Magnetic moments of Ba2NiTeO6 (R-3m)

The starting structure is Materials Project mp-19011.

Method
VASP relaxed the atoms and the lattice in PBE+U, with PBE PAW potentials (O, Ni_pv, Te, Ba_sv_GW), a 520 eV cutoff, Gaussian smearing of 0.05 eV, U = 6.2 eV on Ni d and 4×4×4 k-points along the computed cell's own vectors. r2SCAN was run once at that geometry, with no U, from the same starting spins. The spins are collinear and spin–orbit coupling is left out, so no moment has an orbital part. An atom's moment is the part within a sphere round it, so the atoms' moments needn't add up to the cell's. In a test, such moments on V to Ni lay typically 0.2 to 0.4 μB from measured ordered moments. In a test, a search of spin orders like the one below ended with antiparallel spins for three in four known antiferromagnets, and with parallel ones for seven in eight ferromagnets.

Computing times, on virtual CPUs of a shared server
Method | k-points | Work | Runs | Total CPU time
PBE+U (VASP) | 4×4×4 | 1 cell of 20 atoms, relaxed | 5 | 1.7 h
r2SCAN (VASP) | 4×4×4 | 1 cell of 20 atoms, fixed geometry | 1 | 53 min
A total includes any relaxation, mostly from another method's geometry, and further runs for band edges, spin states, other properties or references, whose cells and meshes can differ.

The PBE+U formation energy is against the pure elements, each relaxed by the same method but with no U on Ni. It includes the fitted corrections of Wang et al. (2021) that the Materials Project uses: −0.687 eV for each O and −2.541 eV for each Ni. In a test on known compounds, such values lay typically 0.05 eV per atom from measured enthalpies, and over 0.18 in one case of ten. It doesn't show whether the crystal is stable against other compounds.

Structure
The crystal is trigonal (R-3m). Its 20-atom cell in POSCAR format:
Ba2NiTeO6
1.0
2.9313 5.0771 0
-2.9313 5.0771 0
0 -3.3848 9.6495
O Ni Te Ba
12 2 2 4
Direct
0.1955 0.1955 0.1179
0.1955 0.727 0.1179
0.727 0.1955 0.1179
0.273 0.8045 0.8821
0.8045 0.8045 0.8821
0.8045 0.273 0.8821
0.3878 0.3878 0.623
0.3878 0.8473 0.623
0.6122 0.1527 0.377
0.6122 0.6122 0.377
0.1527 0.6122 0.377
0.8473 0.3878 0.623
0.4064 0.4064 0.2191
0.5936 0.5936 0.7809
0.5 0.5 0.5
0 0 0
0.716 0.716 0.1479
0.284 0.284 0.8521
0.8739 0.8739 0.6217
0.1261 0.1261 0.3783

Spin moments in μB, in the same order of atoms:
PBE+U: 0.01 0.01 0.01 −0.01 −0.01 −0.01 −0.03 −0.03 0.03 0.03 0.03 −0.03 1.78 −1.78 0.00 0.00 0.00 0.00 0.00 0.00
r2SCAN: 0.02 0.02 0.02 −0.02 −0.02 −0.02 −0.05 −0.05 0.05 0.05 0.05 −0.05 1.66 −1.66 0.00 0.00 0.00 0.00 0.00 0.00

Results
Property | Method and value
Net spin moment of the 20-atom cell | PBE+U gives 0.00 μB, r2SCAN gives 0.00 μB
Formation energy | PBE+U gives −2.308 eV/atom
Volume | PBE+U gives 14.36 Å³ per atom

In PBE+U the state given has antiparallel spins that cancel, and a gap at the computed k-points. Its spins started with sizes of 3 μB on Ni. The crystal was first relaxed from a start with parallel spins, and one other pattern of signs was then tried at that geometry. That lay 5 meV per atom of Ni below the first state, so it was relaxed in its turn and is the one given. The first had parallel spins, with a net moment of 4.00 μB for this cell. So small a difference leaves the true order open. The relaxation kept the symmetry of the atoms and their starting spins. Any distortions of under 0.02 Å were then averaged out.

Experiment
The measured lattice constant a is 5.7872 Å (Badola et al., 2024; one of 2 reports), while PBE+U gives 5.863 Å. The measured lattice constant c is 28.547 Å (Badola et al., 2024; one of 2 reports), while PBE+U gives 28.948 Å. The measured magnetic order is antiferromagnetic (quoted by Badola et al., 2024).